Relaxed structures: HfTiSe4

A uniaxial stress strained HfTiSe4 along [11-20]. Positive strain is tensile. The atoms and the rest of the lattice relaxed, so that the only stress is the imposed one.

HfTiSe4 (P-3m1), +1% uniaxial strain along [11-20], relaxed in r2SCAN+D3(BJ) (VASP):
{"group": "C2/m", "cell": {"a": 6.314, "b": 3.689, "c": 12.178, "beta": 90.19}, "sites": [["Hf", "2a", 0, 0, 0], ["Se", "4i", 0.1665, 0.5, 0.1303], ["Se", "4i", 0.1668, 0.5, 0.6205], ["Ti", "2c", 0, 0, 0.5]]}

HfTiSe4 (P-3m1), +1% uniaxial strain along [11-20], relaxed in rev-vdW-DF2 (VASP):
{"group": "C2/m", "cell": {"a": 6.286, "b": 3.673, "c": 12.091, "beta": 90.21}, "sites": [["Hf", "2a", 0, 0, 0], ["Se", "4i", 0.1665, 0.5, 0.1339], ["Se", "4i", 0.1668, 0.5, 0.6236], ["Ti", "2c", 0, 0, 0.5]]}

HfTiSe4 (P-3m1), +2% uniaxial strain along [11-20], relaxed in r2SCAN+D3(BJ) (VASP):
{"group": "C2/m", "cell": {"a": 6.301, "b": 3.726, "c": 12.152, "beta": 90.41}, "sites": [["Hf", "2a", 0, 0, 0], ["Se", "4i", 0.1664, 0.5, 0.1301], ["Se", "4i", 0.167, 0.5, 0.6203], ["Ti", "2c", 0, 0, 0.5]]}

HfTiSe4 (P-3m1), +2% uniaxial strain along [11-20], relaxed in rev-vdW-DF2 (VASP):
{"group": "C2/m", "cell": {"a": 6.273, "b": 3.709, "c": 12.064, "beta": 90.42}, "sites": [["Hf", "2a", 0, 0, 0], ["Se", "4i", 0.1663, 0.5, 0.1337], ["Se", "4i", 0.1668, 0.5, 0.6234], ["Ti", "2c", 0, 0, 0.5]]}

HfTiSe4 (P-3m1), +3% uniaxial strain along [11-20], relaxed in r2SCAN+D3(BJ) (VASP):
{"group": "C2/m", "cell": {"a": 6.288, "b": 3.762, "c": 12.127, "beta": 90.61}, "sites": [["Hf", "2a", 0, 0, 0], ["Se", "4i", 0.1664, 0.5, 0.1299], ["Se", "4i", 0.1671, 0.5, 0.6201], ["Ti", "2c", 0, 0, 0.5]]}

HfTiSe4 (P-3m1), +3% uniaxial strain along [11-20], relaxed in rev-vdW-DF2 (VASP):
{"group": "C2/m", "cell": {"a": 6.26, "b": 3.746, "c": 12.038, "beta": 90.63}, "sites": [["Hf", "2a", 0, 0, 0], ["Se", "4i", 0.1662, 0.5, 0.1334], ["Se", "4i", 0.1669, 0.5, 0.6231], ["Ti", "2c", 0, 0, 0.5]]}

HfTiSe4 (P-3m1), +3% uniaxial strain along [11-20], other dimensions held, relaxed in r2SCAN+D3(BJ) (VASP):
{"group": "C2/m", "cell": {"a": 6.326, "b": 3.762, "c": 12.203, "beta": 90.0}, "sites": [["Hf", "2a", 0, 0, 0], ["Se", "4i", 0.1643, 0.5, 0.1288], ["Se", "4i", 0.1652, 0.5, 0.6191], ["Ti", "2c", 0, 0, 0.5]]}

HfTiSe4 (P-3m1), +3% uniaxial strain along [11-20], other dimensions held, relaxed in rev-vdW-DF2 (VASP):
{"group": "C2/m", "cell": {"a": 6.299, "b": 3.746, "c": 12.116, "beta": 90.0}, "sites": [["Hf", "2a", 0, 0, 0], ["Se", "4i", 0.1641, 0.5, 0.1323], ["Se", "4i", 0.1649, 0.5, 0.6221], ["Ti", "2c", 0, 0, 0.5]]}
